Relaxed structures: NiNb2S5

Biaxial strain was applied to NiNb2S5 in the (010) plane. Positive strain is tensile. Indices refer to the conventional cell of the ordered crystal (Cmcm). The atoms and the rest of the lattice relaxed, so that the only stress is the imposed one.

NiNb2S5 (Cmcm), -0.75% biaxial strain in the (010) plane, relaxed in PBE+D3(BJ) (GPAW):
{"group": "Cmcm", "cell": {"a": 3.326, "b": 11.944, "c": 14.918}, "sites": [["Nb", "8f", 0, 0.2234, 0.6056], ["Ni", "4c", 0, 0.3004, 0.25], ["S", "4c", 0, 0.3242, 0.75], ["S", "8f", 0, 0.1395, 0.0491], ["S", "8f", 0, 0.4198, 0.1384]]}

NiNb2S5 (Cmcm), -1.5% biaxial strain in the (010) plane, relaxed in PBE+D3(BJ) (GPAW):
{"group": "Cmcm", "cell": {"a": 3.301, "b": 12.01, "c": 14.805}, "sites": [["Nb", "8f", 0, 0.2222, 0.6047], ["Ni", "4c", 0, 0.302, 0.25], ["S", "4c", 0, 0.3229, 0.75], ["S", "8f", 0, 0.1394, 0.0503], ["S", "8f", 0, 0.4211, 0.1381]]}

NiNb2S5 (Cmcm), -2.25% biaxial strain in the (010) plane, relaxed in PBE+D3(BJ) (GPAW):
{"group": "Cmcm", "cell": {"a": 3.275, "b": 12.076, "c": 14.693}, "sites": [["Nb", "8f", 0, 0.2209, 0.6039], ["Ni", "4c", 0, 0.3038, 0.25], ["S", "4c", 0, 0.3215, 0.75], ["S", "8f", 0, 0.1394, 0.0516], ["S", "8f", 0, 0.4225, 0.1378]]}

NiNb2S5 (Cmcm), -2.25% biaxial strain in the (010) plane, other dimensions held, relaxed in PBE+D3(BJ) (GPAW):
{"group": "Cmcm", "cell": {"a": 3.275, "b": 11.879, "c": 14.693}, "sites": [["Nb", "8f", 0, 0.2219, 0.6041], ["Ni", "4c", 0, 0.3025, 0.25], ["S", "4c", 0, 0.3245, 0.75], ["S", "8f", 0, 0.1371, 0.0507], ["S", "8f", 0, 0.4235, 0.1383]]}
